Computed properties of Fe2Si3Ge (I4mm)

This crystal was built from FeSi2 (P4/mmm) by replacing 25% of the Si by Ge in an ordered pattern.

We optimised the atoms and lattice with plane-wave PBEsol in our DFT code, keeping the symmetry. For comparison we relaxed it with the machine-learned potential SevenNet-l3i5 and r2SCAN (our DFT code).

Computing times, on virtual CPUs of a shared AMD EPYC server
Method | k-points | One run
PBEsol (our DFT code) | 11×11×11 | 46 s on 1 CPU
r2SCAN (our DFT code) | 11×11×11 | 42 s on 1 CPU
RPA@r2SCAN (VASP) | n/a | not given
SevenNet-l3i5 | n/a | under 1 s on 1 CPU
One run is the wall time to compute the 6-atom cell from scratch, at fixed geometry with those k-points, plus any analysis of its bands, orbitals and charges, which differs between methods. The RPA's time for a cell covers about twenty starts of its program, on the primitive cell and several k-meshes, which count as one run.

The properties listed below are for a state with no moment on Fe. The density of states is a broadened average over interpolated bands, and can be 20% or more from the value at the Fermi level itself.

Property | PBEsol | SevenNet-l3i5 | r2SCAN
Formation energy (eV/atom) | −0.398 | −0.324 | −0.094
Volume per atom (Å³) | 12.61 | 12.99 | 12.64
Bulk modulus (GPa) | 180 | 147 | 185
Density of states within 0.4 eV of E_F (states/eV per atom) | 0.45 | n/a | 0.43
Shear modulus (GPa) | 121 | 53 | 133
Debye temperature from elasticity (K) | 642 | 434 | 672

It has no band gap in PBEsol, and the states at the Fermi level are mainly Fe d.

At 0 K, PBEsol finds no imaginary vibration at the zone centre. Its PBEsol energy of mixing from FeSi2 and FeGe2 in the P4/mmm structure is +16 meV/atom. The RPA's numerical error is about 5 meV per atom in a crystal with a clear gap and 15 in one without, or at times three times that, so it doesn't resolve smaller differences. Its formation energies count from magnetic elements whose own energies can be 0.1 to 0.2 eV per atom off. In RPA@r2SCAN (VASP), at the PBEsol geometry and so with some strain energy, this crystal's formation energy from the elements is −0.161 eV/atom, and its energy of mixing from FeSi2 and FeGe2 in the P4/mmm structure is 4.6 meV/atom.

The crystal is tetragonal (I4mm). Its primitive cell in POSCAR format:
Fe2Si3Ge
1.0
-2.7072 2.7072 0
-2.7072 -2.7072 0
2.7072 0 5.1605
Ge Si Fe
1 3 2
Direct
0.1419 0.6419 0.2838
0.6331 0.1331 0.2662
0.3694 0.8694 0.7389
0.8624 0.3624 0.7248
0.9966 0.9966 0.9932
0.4966 0.4966 0.9932